Relaxed structures: LaAgTa2O7

In LaAgTa2O7, every Ag atom was replaced by Na or Cu. Each began in the structure of LaAgTa2O7, and the atoms and the lattice relaxed within its symmetry.

LaNaTa2O7 (I-4m2), unstable to distortion according to a learned potential, relaxed in PBEsol (VASP) (doubtful):
{"group": "I-4m2", "cell": {"a": 3.884, "c": 21.359}, "sites": [["La", "2a", 0, 0, 0], ["Na", "2c", 0, 0.5, 0.25], ["O", "2b", 0, 0, 0.5], ["O", "4e", 0, 0, 0.311], ["O", "4f", 0, 0.5, 0.0856], ["O", "4f", 0, 0.5, 0.5845], ["Ta", "4e", 0, 0, 0.3951]]}
